Crystal record: SnTi3CGe3 (Cm)

This crystal was modelled from SnSi3CGe3 (Cm; itself made from SiGe by substitution) by replacing Si by Ti.

r2SCAN: meta-GGA DFT (VASP), gave the structure
PBE: plane-wave DFT (GPAW), relaxed for itself
SevenNet-0: machine-learned potential, relaxed for itself

Computing times, on virtual CPUs of a shared server
Method | k-points | One run
r2SCAN (VASP) | 8×8×7 | not given
r2SCAN (GPAW) | 8×8×7 | 9.2 min on 8 CPUs
PBE (GPAW) | 8×8×7 | 2.4 min on 6 CPUs
SCAN (VASP) | 8×8×7 | not given
SevenNet-0 | n/a | under 1 s on 1 CPU
One run is the wall time to compute the 8-atom cell from scratch, at fixed geometry with those k-points, plus any analysis of its bands, orbitals and charges, which differs between methods.

An atom moved by 1.4 Å as the cell relaxed, so its bonds may not be those that it was built with. The cell's proportions changed by 92% as it relaxed. A machine-learned potential finds that this structure, once disturbed, distorts and gains at least 49 meV per atom. The density of states is a broadened average over interpolated bands, and can be 20% or more from the value at the Fermi level itself. The formation energy's elemental references include diamond-cubic C.

{"space_group": "Cm (No. 8)", "abc_angstrom": [5.546, 10.606, 5.23], "angles": [90, 119.95, 90], "sites": [["C", "2a", 0.0729, 0, 0.6817], ["Ti", "4b", 0.0503, 0.2014, 0.6706], ["Ti", "2a", 0.4808, 0, 0.9141], ["Ge", "4b", 0.0509, 0.2717, 0.171], ["Ge", "2a", 0.6615, 0, 0.5256], ["Sn", "2a", 0.0823, 0, 0.1953]]}

At 0 K, SevenNet-0 finds a vibration that is very soft or unstable.

Property | Method and value
Formation energy (eV/atom) | r2SCAN gives −0.103, PBE gives −0.106, SevenNet-0 gives −0.248
Volume per atom (Å³) | r2SCAN gives 16.66, PBE gives 16.94, SevenNet-0 gives 16.56
Density of states at E_F (states/eV per atom) | r2SCAN gives 0.52, PBE gives 0.63

It has no band gap in r2SCAN, and the states at the Fermi level are mainly Ti d.